Relaxed structures: HfNbF6

Biaxial strain was applied to HfNbF6 in the (111) plane. Positive strain is tensile. The atoms and the rest of the lattice relaxed, so that the only stress is the imposed one.

HfNbF6 (Fm-3m), relaxed in r2SCAN (VASP):
{"group": "Fm-3m", "cell": {"a": 8.281}, "sites": [["F", "24e", 0, 0, 0.2429], ["Hf", "4a", 0, 0, 0], ["Nb", "4b", 0, 0, 0.5]]}

HfNbF6 (Fm-3m), -1% biaxial strain in the (111) plane, relaxed in r2SCAN (VASP):
{"group": "R-3m", "cell": {"a": 5.797, "c": 14.638}, "sites": [["F", "18h", 0.0076, 0.5038, 0.7467], ["Hf", "3a", 0, 0, 0], ["Nb", "3b", 0, 0, 0.5]]}

HfNbF6 (Fm-3m), -1% biaxial strain in the (111) plane, relaxed in PBEsol (Quantum ESPRESSO):
{"group": "R-3m", "cell": {"a": 5.771, "c": 14.559}, "sites": [["F", "18h", 0.0051, 0.5025, 0.7477], ["Hf", "3a", 0, 0, 0], ["Nb", "3b", 0, 0, 0.5]]}

HfNbF6 (Fm-3m), -0.5% biaxial strain in the (111) plane, relaxed in r2SCAN (VASP):
{"group": "R-3m", "cell": {"a": 5.826, "c": 14.494}, "sites": [["F", "18h", 0.0085, 0.5043, 0.7471], ["Hf", "3a", 0, 0, 0], ["Nb", "3b", 0, 0, 0.5]]}

HfNbF6 (Fm-3m), -0.5% biaxial strain in the (111) plane, relaxed in PBEsol (Quantum ESPRESSO):
{"group": "R-3m", "cell": {"a": 5.801, "c": 14.423}, "sites": [["F", "18h", 0.0058, 0.5029, 0.748], ["Hf", "3a", 0, 0, 0], ["Nb", "3b", 0, 0, 0.5]]}

HfNbF6 (Fm-3m), +0.5% biaxial strain in the (111) plane, relaxed in r2SCAN (VASP):
{"group": "R-3m", "cell": {"a": 5.885, "c": 14.193}, "sites": [["F", "18h", 0.0105, 0.5053, 0.7482], ["Hf", "3a", 0, 0, 0], ["Nb", "3b", 0, 0, 0.5]]}

HfNbF6 (Fm-3m), +0.5% biaxial strain in the (111) plane, relaxed in PBEsol (Quantum ESPRESSO):
{"group": "R-3m", "cell": {"a": 5.859, "c": 14.133}, "sites": [["F", "18h", 0.0072, 0.5036, 0.7488], ["Hf", "3a", 0, 0, 0], ["Nb", "3b", 0, 0, 0.5]]}

HfNbF6 (Fm-3m), +1% biaxial strain in the (111) plane, relaxed in r2SCAN (VASP):
{"group": "R-3m", "cell": {"a": 5.914, "c": 14.024}, "sites": [["F", "18h", 0.0116, 0.5058, 0.7488], ["Hf", "3a", 0, 0, 0], ["Nb", "3b", 0, 0, 0.5]]}

HfNbF6 (Fm-3m), +1% biaxial strain in the (111) plane, relaxed in PBEsol (Quantum ESPRESSO):
{"group": "R-3m", "cell": {"a": 5.888, "c": 13.981}, "sites": [["F", "18h", 0.0079, 0.504, 0.7491], ["Hf", "3a", 0, 0, 0], ["Nb", "3b", 0, 0, 0.5]]}

HfNbF6 (Fm-3m), +1% biaxial strain in the (111) plane, other dimensions held, relaxed in r2SCAN (VASP):
{"group": "R-3m", "cell": {"a": 5.914, "c": 14.343}, "sites": [["F", "18h", 0.0112, 0.5056, 0.7478], ["Hf", "3a", 0, 0, 0], ["Nb", "3b", 0, 0, 0.5]]}

HfNbF6 (Fm-3m), +1% biaxial strain in the (111) plane, other dimensions held, relaxed in PBEsol (Quantum ESPRESSO):
{"group": "R-3m", "cell": {"a": 5.888, "c": 14.28}, "sites": [["F", "18h", 0.0077, 0.5038, 0.7484], ["Hf", "3a", 0, 0, 0], ["Nb", "3b", 0, 0, 0.5]]}
